Relaxed structures: Mg3BN3

In Mg3BN3, one N atom in 24 (5-fold site) was replaced by P, As or Se. All runs used one cell of 56 atoms, in which the atoms and the lattice relaxed.

Mg3BN3 (P63/mmc), relaxed in r2SCAN-L (VASP):
{"group": "P6_3/mmc", "cell": {"a": 3.517, "c": 16.004}, "sites": [["B", "2a", 0, 0, 0], ["Mg", "2b", 0, 0, 0.25], ["Mg", "4f", "1/3", "2/3", 0.1229], ["N", "2c", "1/3", "2/3", 0.25], ["N", "4e", 0, 0, 0.0839]]}

P substituting for N (5-fold site) in Mg3BN3 (P63/mmc), 1 in 24, relaxed in r2SCAN (our DFT code):
{"group": "P-6m2", "cell": {"a": 7.154, "c": 16.203}, "sites": [["B", "2h", "1/3", "2/3", 0.2503], ["B", "6n", 0.3413, 0.1707, 0.2558], ["Mg", "1c", "1/3", "2/3", 0], ["Mg", "1d", "1/3", "2/3", 0.5], ["Mg", "2g", 0, 0, 0.1457], ["Mg", "2i", "2/3", "1/3", 0.3756], ["Mg", "3j", 0.3698, 0.1849, 0], ["Mg", "3k", 0.3333, 0.1666, 0.5], ["Mg", "6n", 0.0023, 0.5011, 0.1297], ["Mg", "6n", 0.1673, 0.3345, 0.3745], ["N", "1f", "2/3", "1/3", 0.5], ["N", "2h", "1/3", "2/3", 0.1673], ["N", "2h", "1/3", "2/3", 0.333], ["N", "3j", 0.0028, 0.5014, 0], ["N", "3k", 0.1674, 0.3347, 0.5], ["N", "6n", 0.3338, 0.1669, 0.3385], ["N", "6n", 0.3423, 0.1711, 0.1732], ["P", "1a", 0, 0, 0]]}

P substituting for N (5-fold site) in Mg3BN3 (P63/mmc), 1 in 24, relaxed in PBEsol (our DFT code):
{"group": "P-6m2", "cell": {"a": 7.155, "c": 16.219}, "sites": [["B", "2h", "1/3", "2/3", 0.2502], ["B", "6n", 0.3417, 0.1709, 0.2557], ["Mg", "1c", "1/3", "2/3", 0], ["Mg", "1d", "1/3", "2/3", 0.5], ["Mg", "2g", 0, 0, 0.1458], ["Mg", "2i", "2/3", "1/3", 0.3754], ["Mg", "3j", 0.37, 0.185, 0], ["Mg", "3k", 0.3332, 0.1666, 0.5], ["Mg", "6n", 0.0023, 0.5012, 0.1296], ["Mg", "6n", 0.1673, 0.3345, 0.3743], ["N", "1f", "2/3", "1/3", 0.5], ["N", "2h", "1/3", "2/3", 0.1669], ["N", "2h", "1/3", "2/3", 0.3333], ["N", "3j", 0.0034, 0.5017, 0], ["N", "3k", 0.1673, 0.3347, 0.5], ["N", "6n", 0.3337, 0.1669, 0.3387], ["N", "6n", 0.3425, 0.1712, 0.1726], ["P", "1a", 0, 0, 0]]}

P substituting for N (5-fold site) in Mg3BN3 (P63/mmc), 1 in 24, relaxed in r2SCAN-L (VASP):
{"group": "P-6m2", "cell": {"a": 7.117, "c": 16.188}, "sites": [["B", "2h", "1/3", "2/3", 0.2501], ["B", "6n", 0.3413, 0.1706, 0.2556], ["Mg", "1c", "1/3", "2/3", 0], ["Mg", "1d", "1/3", "2/3", 0.5], ["Mg", "2g", 0, 0, 0.1451], ["Mg", "2i", "2/3", "1/3", 0.3754], ["Mg", "3j", 0.3699, 0.1849, 0], ["Mg", "3k", 0.3333, 0.1666, 0.5], ["Mg", "6n", 0.0024, 0.5012, 0.1293], ["Mg", "6n", 0.1674, 0.3348, 0.3744], ["N", "1f", "2/3", "1/3", 0.5], ["N", "2h", "1/3", "2/3", 0.1668], ["N", "2h", "1/3", "2/3", 0.3331], ["N", "3j", 0.0036, 0.5018, 0], ["N", "3k", 0.1674, 0.3347, 0.5], ["N", "6n", 0.3337, 0.1668, 0.3385], ["N", "6n", 0.3422, 0.1711, 0.1726], ["P", "1a", 0, 0, 0]]}

P substituting for N (5-fold site) in Mg3BN3 (P63/mmc), 1 in 24, relaxed in HSE06 (VASP):
{"group": "P-6m2", "cell": {"a": 7.144, "c": 16.223}, "sites": [["B", "2h", "1/3", "2/3", 0.2504], ["B", "6n", 0.3413, 0.1707, 0.2557], ["Mg", "1c", "1/3", "2/3", 0], ["Mg", "1d", "1/3", "2/3", 0.5], ["Mg", "2g", 0, 0, 0.1453], ["Mg", "2i", "2/3", "1/3", 0.3759], ["Mg", "3j", 0.3698, 0.1849, 0], ["Mg", "3k", 0.3333, 0.1666, 0.5], ["Mg", "6n", 0.0024, 0.5012, 0.1294], ["Mg", "6n", 0.1672, 0.3344, 0.3747], ["N", "1f", "2/3", "1/3", 0.5], ["N", "2h", "1/3", "2/3", 0.1676], ["N", "2h", "1/3", "2/3", 0.3328], ["N", "3j", 0.0029, 0.5015, 0], ["N", "3k", 0.1673, 0.3347, 0.5], ["N", "6n", 0.3339, 0.1669, 0.3381], ["N", "6n", 0.3422, 0.1711, 0.1733], ["P", "1a", 0, 0, 0]]}

As substituting for N (5-fold site) in Mg3BN3 (P63/mmc), 1 in 24, relaxed in r2SCAN (our DFT code):
56
Lattice="7.1618 -0.0013 0.0315 -3.582 6.2021 -0.0319 0.0714 -0.0423 16.2212" pbc="T T T"
B 3.555 0.012 0.101
B 5.242 3.173 0.051
N 1.774 3.161 1.126
N 3.518 6.183 1.122
N 3.549 0.016 1.447
N 5.209 3.192 1.391
Mg -0.031 2.084 1.586
Mg 3.401 2.08 1.986
Mg 1.816 5.153 2.003
Mg -1.896 5.317 1.957
Mg 5.185 3.205 3.755
Mg 3.595 -0.011 3.973
As 0.047 2.03 3.981
N -1.756 5.15 4.046
N 3.61 2.042 4.076
N 1.788 5.164 4.113
Mg 2.042 3.212 4.35
Mg 3.606 5.915 4.362
Mg -1.642 5.032 6.124
Mg 3.766 2.001 6.154
Mg 1.737 5.19 6.203
Mg 0.047 2.035 6.405
N 1.924 3.105 6.757
N 3.639 6.071 6.753
N 3.607 -0.019 6.883
N -1.726 3.059 6.969
B 1.912 3.092 8.099
B 3.645 6.091 8.095
B 0.038 6.176 8.195
B -1.742 3.069 8.306
N 1.856 3.064 9.438
N -3.519 6.159 9.402
N 0.062 6.163 9.534
N -1.725 3.06 9.643
Mg 1.808 1.019 10.137
Mg 0.112 4.083 10.128
Mg 5.471 0.957 10.16
Mg 3.593 4.124 10.152
Mg 5.42 3.069 12.041
Mg 3.627 -0.03 12.074
N 1.845 0.999 12.167
N 5.411 0.999 12.192
N 0.046 4.113 12.16
N 3.63 4.102 12.166
Mg 7.208 -0.03 12.336
Mg 1.836 3.071 12.301
Mg 1.889 0.975 14.203
Mg 5.361 1.036 14.228
Mg -0.01 4.138 14.196
Mg 3.676 4.075 14.182
N 7.206 -0.032 14.701
N 1.837 3.075 14.672
N 5.404 3.078 14.933
N 3.622 -0.027 14.979
B 1.863 3.111 16.011
B 3.605 6.129 16.008

As substituting for N (5-fold site) in Mg3BN3 (P63/mmc), 1 in 24, relaxed in PBEsol (our DFT code):
56
Lattice="7.1607 0 0.0348 -3.5804 6.2016 -0.035 0.0789 -0.046 16.2427" pbc="T T T"
B 3.552 0.014 0.116
B 5.232 3.179 0.057
N 1.77 3.169 1.125
N 3.509 6.182 1.125
N 5.199 3.198 1.403
N 3.545 0.019 1.468
Mg -0.039 2.088 1.565
Mg 3.386 2.087 1.997
Mg 1.816 5.151 2.011
Mg -1.906 5.324 1.963
Mg 5.199 3.197 3.763
Mg 3.593 -0.009 3.974
As 0.075 2.018 3.962
N 3.62 2.04 4.087
N -1.747 5.143 4.053
N 1.783 5.168 4.124
Mg 2.055 3.218 4.376
Mg 3.609 5.905 4.378
Mg -1.631 5.026 6.13
Mg 3.779 1.997 6.164
Mg 1.732 5.198 6.216
Mg 0.055 2.031 6.401
N 3.644 6.069 6.75
N 1.932 3.106 6.75
N 3.602 -0.015 6.901
N -1.715 3.054 6.97
B 1.921 3.091 8.099
B 3.652 6.088 8.099
B 0.041 6.175 8.216
B -1.732 3.064 8.314
N 1.864 3.059 9.445
N -3.51 6.155 9.41
N 0.069 6.159 9.561
N -1.717 3.056 9.658
Mg 1.811 1.019 10.15
Mg 0.121 4.076 10.139
Mg 5.48 0.954 10.174
Mg 3.598 4.121 10.163
Mg 3.632 -0.032 12.083
Mg 5.426 3.067 12.062
N 1.849 0.997 12.184
N 5.416 0.997 12.21
N 0.052 4.11 12.176
N 3.636 4.1 12.181
Mg 1.841 3.069 12.321
Mg 7.212 -0.032 12.356
Mg 1.897 0.969 14.225
Mg -0.006 4.139 14.217
Mg 3.683 4.073 14.202
Mg 5.361 1.033 14.251
N 7.209 -0.034 14.715
N 1.842 3.072 14.68
N 3.626 -0.029 15.009
N 5.41 3.076 14.953
B 1.87 3.114 16.026
B 3.606 6.122 16.025

As substituting for N (5-fold site) in Mg3BN3 (P63/mmc), 1 in 24, relaxed in r2SCAN-L (VASP):
56
Lattice="7.1281 -0.0019 0.0335 -3.5657 6.1722 -0.0337 0.0757 -0.0442 16.1982" pbc="T T T"
B 3.537 0.012 0.125
B 5.216 3.156 0.055
N 1.765 3.146 1.122
N 3.498 6.145 1.123
N 5.184 3.173 1.397
N 3.53 0.015 1.474
Mg -0.033 2.069 1.576
Mg 3.384 2.082 1.996
Mg 1.813 5.119 2.002
Mg -1.898 5.28 1.961
Mg 5.174 3.18 3.762
Mg 3.577 -0.012 3.94
As 0.068 2.012 3.959
N -1.743 5.12 4.042
N 3.601 2.027 4.076
N 1.773 5.142 4.105
Mg 2.044 3.202 4.365
Mg 3.589 5.877 4.36
Mg 3.749 1.99 6.145
Mg -1.637 5.015 6.111
Mg 1.717 5.177 6.189
Mg 0.054 2.023 6.38
N 1.918 3.095 6.729
N 3.619 6.044 6.731
N 3.581 -0.013 6.887
N -1.713 3.044 6.948
B 1.906 3.079 8.073
B 3.628 6.062 8.075
B 0.036 6.148 8.2
B -1.73 3.054 8.288
N 1.851 3.046 9.415
N -3.499 6.128 9.383
N 0.064 6.132 9.542
N -1.715 3.046 9.629
Mg 1.795 1.019 10.123
Mg 5.457 0.953 10.145
Mg 0.118 4.053 10.112
Mg 3.574 4.104 10.138
Mg 3.613 -0.031 12.031
Mg 5.396 3.053 12.024
N 0.049 4.091 12.141
N 3.615 4.081 12.15
N 1.839 0.993 12.15
N 5.39 0.993 12.174
Mg 7.178 -0.032 12.327
Mg 1.83 3.055 12.296
Mg 1.891 0.962 14.184
Mg 5.335 1.025 14.208
Mg -0.007 4.122 14.174
Mg 3.665 4.052 14.165
N 1.831 3.057 14.641
N 7.175 -0.034 14.676
N 5.384 3.06 14.911
N 3.61 -0.029 14.977
B 1.858 3.095 15.983
B 3.589 6.093 15.984

Se substituting for N (5-fold site) in Mg3BN3 (P63/mmc), 1 in 24, relaxed in r2SCAN (our DFT code):
56
Lattice="7.1989 0.0046 -0.0286 -3.5955 6.2275 0 -0.0646 -0.0373 16.0528" pbc="T T T"
B 1.905 3.179 0.045
B 3.604 0.008 0.069
N 0.038 -0.002 1.167
N -1.783 3.152 1.167
N 3.604 0.008 1.421
N 1.917 3.186 1.394
Mg 0.019 2.09 1.494
Mg 3.754 2.078 1.897
Mg 1.876 5.33 1.897
Mg -1.84 5.168 1.957
Mg 2.036 3.254 3.674
Mg 3.578 -0.007 3.88
N 3.579 2.05 3.995
Se -0.029 2.062 3.956
N 1.764 5.193 3.995
N -1.796 5.194 4.064
Mg 5.119 3.251 4.313
Mg 3.575 5.926 4.313
Mg 3.429 2.005 6.091
Mg 1.651 5.085 6.091
Mg -1.724 5.235 6.171
Mg -0.039 2.056 6.45
N 5.29 3.124 6.586
N 3.55 6.138 6.586
N 3.587 -0.002 6.766
N 1.742 3.084 6.832
B 5.284 3.114 7.938
B 3.538 6.138 7.938
B 3.57 -0.012 8.115
B 1.757 3.094 8.178
N 5.329 3.09 9.272
N 3.54 6.188 9.272
N -0.055 6.199 9.45
N 1.741 3.084 9.512
Mg 1.699 0.972 9.989
Mg 5.384 1.036 9.97
Mg -0.109 4.103 9.989
Mg 3.586 4.149 9.984
Mg 3.553 -0.022 11.89
Mg 1.752 3.091 11.872
N 1.755 1.012 12.022
N 5.348 1.015 12
N -0.047 4.132 12.022
N 3.551 4.129 12
Mg -0.047 -0.024 12.155
Mg -1.844 3.09 12.155
Mg 5.3 0.987 14.031
Mg 3.508 4.104 14.014
Mg 1.808 1.044 14.052
Mg 0.007 4.162 14.052
N -0.044 -0.03 14.54
N -1.849 3.095 14.54
N 3.555 -0.02 14.784
N 1.772 3.102 14.762
B -1.867 3.12 15.875
B -3.627 6.169 15.875

Se substituting for N (5-fold site) in Mg3BN3 (P63/mmc), 1 in 24, relaxed in PBEsol (our DFT code):
56
Lattice="7.2 0.0051 -0.0287 -3.5956 6.2277 0 -0.0648 -0.0374 16.0682" pbc="T T T"
B 1.911 3.182 0.047
B 3.603 0.007 0.073
N 0.043 -0.001 1.174
N -1.78 3.157 1.174
N 3.603 0.008 1.431
N 1.924 3.19 1.403
Mg 0.025 2.094 1.485
Mg 3.76 2.08 1.898
Mg 1.881 5.335 1.898
Mg -1.84 5.169 1.96
Mg 2.037 3.255 3.679
Mg 3.579 -0.007 3.881
N 3.579 2.046 3.998
Se -0.031 2.061 3.953
N 1.762 5.195 3.998
N -1.791 5.197 4.068
Mg 5.119 3.254 4.312
Mg 3.577 5.925 4.312
Mg 3.425 2.005 6.093
Mg 1.648 5.082 6.093
Mg -1.721 5.237 6.177
Mg -0.043 2.054 6.454
N 5.288 3.124 6.584
N 3.55 6.136 6.584
N 3.591 0 6.769
N 1.74 3.083 6.832
B 5.281 3.116 7.942
B 3.538 6.134 7.942
B 3.571 -0.011 8.124
B 1.758 3.094 8.185
N 5.329 3.09 9.283
N 3.54 6.189 9.283
N 1.741 3.084 9.525
N -0.055 6.199 9.465
Mg 1.697 0.972 9.998
Mg 5.385 1.036 9.979
Mg -0.11 4.102 9.998
Mg 3.587 4.15 9.992
Mg 3.552 -0.022 11.907
Mg 1.752 3.09 11.891
N 1.754 1.012 12.035
N 5.348 1.015 12.014
N -0.047 4.132 12.035
N 3.551 4.129 12.012
Mg -0.047 -0.024 12.167
Mg -1.845 3.089 12.167
Mg 3.507 4.104 14.031
Mg 1.808 1.044 14.071
Mg 5.299 0.986 14.051
Mg 0.007 4.162 14.071
N -0.045 -0.03 14.549
N -1.849 3.095 14.549
N 3.554 -0.021 14.796
N 1.77 3.101 14.773
B -1.868 3.123 15.891
B -3.625 6.167 15.891

Se substituting for N (5-fold site) in Mg3BN3 (P63/mmc), 1 in 24, relaxed in r2SCAN-L (VASP):
56
Lattice="7.166 0.005 -0.0254 -3.5787 6.1985 0 -0.0573 -0.0331 16.0335" pbc="T T T"
B 1.9 3.166 0.049
B 3.586 0.007 0.082
N 0.047 0.002 1.164
N -1.767 3.144 1.164
N 3.591 0.01 1.436
N 1.921 3.178 1.4
Mg 0.031 2.087 1.483
Mg 3.746 2.076 1.899
Mg 1.879 5.31 1.899
Mg -1.835 5.142 1.956
Mg 2.03 3.241 3.667
Se -0.031 2.051 3.94
Mg -0.016 6.192 3.859
N 3.563 2.036 3.989
N 1.752 5.171 3.989
N -1.782 5.173 4.053
Mg 5.092 3.239 4.311
Mg 3.559 5.894 4.311
Mg 3.408 1.993 6.078
Mg 1.638 5.058 6.078
Mg -1.712 5.213 6.153
Mg -0.044 2.044 6.43
N 5.263 3.11 6.566
N 3.533 6.107 6.566
N 3.572 -0.001 6.765
N 1.73 3.068 6.823
B 5.264 3.101 7.92
B 3.525 6.113 7.92
B 3.557 -0.01 8.118
B 1.75 3.08 8.172
N 5.312 3.08 9.258
N 3.531 6.164 9.258
N 1.742 3.075 9.509
N -0.048 6.174 9.455
Mg 1.687 0.969 9.985
Mg 5.376 1.041 9.969
Mg -0.109 4.08 9.985
Mg 3.586 4.14 9.981
Mg 3.542 -0.018 11.871
Mg 1.753 3.081 11.86
N 1.752 1.011 12.013
N 5.33 1.014 11.995
N -0.04 4.115 12.013
N 3.544 4.115 11.994
Mg -0.04 -0.02 12.166
Mg -1.829 3.079 12.166
Mg 1.805 1.042 14.039
Mg 5.269 0.979 14.021
Mg 0.013 4.146 14.039
Mg 3.493 4.086 14.004
N -0.042 -0.027 14.513
N -1.836 3.081 14.513
N 1.768 3.09 14.745
N 3.539 -0.02 14.774
B -1.847 3.11 15.85
B -3.601 6.148 15.85

Se substituting for N (5-fold site) in Mg3BN3 (P63/mmc), 1 in 24, relaxed in HSE06 (VASP):
56
Lattice="7.1906 0.0039 -0.0281 -3.5919 6.2214 0 -0.0634 -0.0366 16.0612" pbc="T T T"
B 1.904 3.176 0.046
B 3.6 0.008 0.068
N 0.038 -0.002 1.167
N -1.781 3.149 1.167
N 3.601 0.008 1.417
N 1.914 3.182 1.393
Mg 0.019 2.088 1.499
Mg 3.752 2.075 1.905
Mg 1.874 5.328 1.905
Mg -1.839 5.163 1.962
Mg 2.034 3.251 3.674
Mg -0.019 6.213 3.883
N 3.573 2.046 3.998
Se -0.031 2.059 3.957
N 1.76 5.187 3.998
N -1.795 5.188 4.064
Mg 5.111 3.248 4.319
Mg 3.57 5.918 4.319
Mg 3.421 2.001 6.089
Mg 1.645 5.077 6.089
Mg -1.721 5.231 6.168
Mg -0.038 2.055 6.448
N 5.285 3.12 6.592
N 3.546 6.133 6.592
N 3.582 -0.003 6.772
N 1.739 3.081 6.837
B 5.278 3.111 7.941
B 3.535 6.131 7.941
B 3.566 -0.012 8.119
B 1.756 3.091 8.181
N 5.324 3.088 9.273
N 3.538 6.182 9.273
N 1.74 3.081 9.512
N -0.054 6.193 9.451
Mg 1.697 0.972 9.999
Mg 5.38 1.036 9.979
Mg -0.109 4.099 9.999
Mg 3.585 4.146 9.993
Mg 3.55 -0.021 11.897
Mg 1.751 3.088 11.878
N 1.754 1.012 12.029
N 5.343 1.014 12.007
N -0.045 4.129 12.029
N 3.549 4.126 12.006
Mg -0.045 -0.023 12.161
Mg -1.841 3.088 12.161
Mg 5.294 0.986 14.035
Mg 3.504 4.1 14.016
Mg 1.807 1.044 14.056
Mg 0.009 4.158 14.056
N -0.044 -0.03 14.553
N -1.847 3.092 14.553
N 3.552 -0.02 14.793
N 1.771 3.099 14.775
B -1.865 3.118 15.885
B -3.623 6.163 15.885
